Relaxed structures: SrZn2As2

In SrZn2As2, every Sr atom was replaced by Ca or Eu. Each began in the structure of SrZn2As2, and the atoms and the lattice relaxed within its symmetry.

EuZn2As2 (P-3m1), spin-polarized, relaxed in PBE (VASP):
{"group": "P-3m1", "cell": {"a": 4.252, "c": 7.039}, "sites": [["As", "2d", "1/3", "2/3", 0.2633], ["Eu", "1a", 0, 0, 0], ["Zn", "2d", "1/3", "2/3", 0.6348]]}

CaZn2As2 (P-3m1), held on the lattice of SrZn2As2, relaxed in PBE (VASP):
{"group": "P-3m1", "cell": {"a": 4.264, "c": 7.315}, "sites": [["As", "2d", "1/3", "2/3", 0.2626], ["Ca", "1a", 0, 0, 0], ["Zn", "2d", "1/3", "2/3", 0.6314]]}
